Hexagonal Hf3Ir3GaGe2 from first principles

The starting structure is a calculated one, made by putting other elements into a structure from the Materials Project or the Crystallography Open Database and relaxing it with the learned potential PET-OMat.

r2SCAN: meta-GGA DFT (our DFT code), gave the structure
PBEsol: plane-wave DFT (our DFT code), relaxed for itself
PET-OMAD-S: machine-learned potential, relaxed for itself

Computing times, on virtual CPUs of a shared Intel Xeon server
Method | k-points | One run
r2SCAN (our DFT code) | 5×5×8 | 78 s on 1 CPU
r2SCAN (VASP) | 5×5×8 | not given
PBEsol (our DFT code) | 5×5×8 | 68 s on 1 CPU
r2SCAN+D3(BJ)-ATM (our DFT code) | 5×5×8 | 70 s on 1 CPU
HSE06 (our DFT code) | 5×5×8 | 1.7 min on 6 CPUs
HSEsol (our DFT code) | 5×5×8 | 2 min on 6 CPUs
PET-OMAD-S | n/a | under 1 s on 1 CPU
One run is the wall time to compute the 9-atom cell from scratch, at fixed geometry with those k-points, plus any analysis of its bands, orbitals and charges, which differs between methods.

The density of states is a broadened average over interpolated bands, and can be 20% or more from the value at the Fermi level itself.

The crystal is hexagonal (P-62m). Its primitive cell in extended XYZ format, in Å:
9
Lattice="6.5286 0 0 -3.2643 5.6539 0 0 0 3.9884" pbc="T T T"
Ga 0 0 0
Ge 0 3.769 1.994
Ge 3.264 1.885 1.994
Hf 2.81 0 0
Hf 1.859 3.22 0
Hf -1.405 2.433 0
Ir 4.922 0 1.994
Ir 0.803 1.392 1.994
Ir -2.461 4.262 1.994

Property | Method and value
Formation energy (eV/atom) | r2SCAN gives −0.922, PBEsol gives −0.876, PET-OMAD-S gives −0.860
Volume per atom (Å³) | r2SCAN gives 16.36, PBEsol gives 16.13, PET-OMAD-S gives 16.10
Bulk modulus (GPa) | PBEsol gives 215, PET-OMAD-S gives 192
Density of states at E_F (states/eV per atom) | r2SCAN gives 0.34, PBEsol gives 0.39
Shear modulus (GPa) | PBEsol gives 100, PET-OMAD-S gives 85
Debye temperature from elasticity (K) | PBEsol gives 338, PET-OMAD-S gives 311
Highest phonon at Γ (cm⁻¹) | PBEsol gives 276, PET-OMAD-S gives 269

It has no band gap in r2SCAN, and the states at the Fermi level are mainly Hf d and Ir d. It has none in HSE06 or HSEsol either.

At 0 K, PBEsol finds it unstable, with imaginary vibration at the zone centre (down to 42i cm⁻¹).